Tetragonal Lu2PtAg from first principles

This crystal was derived from Y2PtAg (P4/mmm) by replacing Y by Lu.

Method
Our DFT code relaxed the cell in r2SCAN, with our DFT code's soft PAW datasets, plane waves to 500 eV, Gaussian smearing of 0.1 eV. A copy was also relaxed with PBEsol (our DFT code).

Computing times, on virtual CPUs of a shared AMD EPYC server
Method | k-points | One run
r2SCAN (our DFT code) | 11×11×5 | 39 s on 1 CPU
PBEsol (our DFT code) | 11×11×5 | 25 s on 1 CPU
SCAN (GPAW) | 11×11×5 | not given
HSE06 (our DFT code) | 9×9×4 | 34 s on 4 CPUs
HISS (our DFT code) | 9×9×4 | 37 s on 4 CPUs
One run is the wall time to compute the 4-atom cell from scratch, at fixed geometry with those k-points, plus any analysis of its bands, orbitals and charges, which differs between methods.

The plasma energy is the unscreened one, from the bands' slopes on the Fermi surface, which was sampled on a fine grid of its own, and not on the k-mesh. It is not the plasmon's energy, which is shifted by transitions between bands. Among metals that have been measured, Drude fits to optical data mostly come within 10% of such values for simple and noble metals. They are up to about 40% lower for transition metals and their compounds, and lower still for strongly correlated ones. The mean over directions is a root mean square. Spin-orbit coupling can matter with Pt: in tests on metals with 5d elements, it lowered the plasma energy by 5% typically and 17% at most. The resistivity is only the part that phonons cause in a perfect, ordered crystal, by the Boltzmann equation with harmonic phonons and no thermal expansion. In tests, half of 74 compounds measured 1.1 to 2 times r2SCAN's value, or 1.2 to 2.1 times PBEsol's, in part from their defects. A quarter measured more, carbides often several times as much, and a few about a third less than was computed. Spin-orbit coupling is left out, and can matter with Pt: in tests with Ta, W, Re, Ir and Pt, leaving it out put the resistivity 4 to 36% low. The mean over directions is the inverse of the mean conductivity, and is near a polycrystal's value.

Properties
Property | r2SCAN | PBEsol
Formation energy (eV/atom) | −0.857 | −0.789
Volume per atom (Å³) | 20.87 | 20.38
Resistivity from phonons at 300 K (mean over directions), in μΩ cm | 16.8 | 17.5
Drude plasma energy (mean over directions), in eV | 6.25 | 6.05

It has no band gap in r2SCAN. It has none in HSE06 or HISS either.

Stability
At 0 K, r2SCAN finds no imaginary vibration in a supercell of 128 atoms.

Structure
The crystal is tetragonal, P4/mmm (No. 123), with a = 3.461 Å, c = 6.971 Å. Its sites are Lu 2g (0, 0, 0.237); Ag 1d (1/2, 1/2, 1/2); Pt 1c (1/2, 1/2, 0).